Computed properties of TaNb2Ru9 (P-3m1)

The starting structure is that of NbRu3 (Pm-3m), with 1/3 of the Nb replaced by Ta in one ordered arrangement.

How was it computed?
PBEsol: plane-wave DFT (Quantum ESPRESSO), gave the structure
MACE-MPA-0: machine-learned potential, relaxed for itself

Computing times, on virtual CPUs of a shared server
Method | k-points | One run
PBEsol (Quantum ESPRESSO) | 7×7×5 | 3.4 min on 8 CPUs
MACE-MPA-0 | n/a | under 1 s on 1 CPU
One run is the wall time to compute the 12-atom cell from scratch, at fixed geometry with those k-points, plus any analysis of its bands, orbitals and charges, which differs between methods.

The density of states is a broadened average over interpolated bands, and can be 20% or more from the value at the Fermi level itself.

What does the calculation predict?
Property | PBEsol | MACE-MPA-0
Formation energy (eV/atom) | −0.144 | −0.141
Volume per atom (Å³) | 14.27 | 15.07
Bulk modulus (GPa) | n/a | 254
Density of states within 0.4 eV of E_F (states/eV per atom) | 1.10 | n/a

It has no band gap in PBEsol, and the states at the Fermi level are mainly Ru d.

What is known of its stability?
At 0 K, MACE-MPA-0 finds no imaginary vibration at the zone centre.

Where are the atoms?
The crystal is trigonal (P-3m1). Its primitive cell in extended XYZ format, in Å:
12
Lattice="5.4441 0 0 -2.7221 4.7148 0 0 0 6.6715" pbc="T T T"
Nb 0 3.143 1.11
Nb 2.722 1.572 5.561
Ru 1.361 2.357 3.336
Ru 2.722 3.143 1.111
Ru 1.361 0.786 1.111
Ru 4.083 0.786 1.111
Ru 0 1.572 5.56
Ru 1.361 3.929 5.56
Ru -1.361 3.929 5.56
Ru 2.722 0 3.336
Ru -1.361 2.357 3.336
Ta 0 0 3.336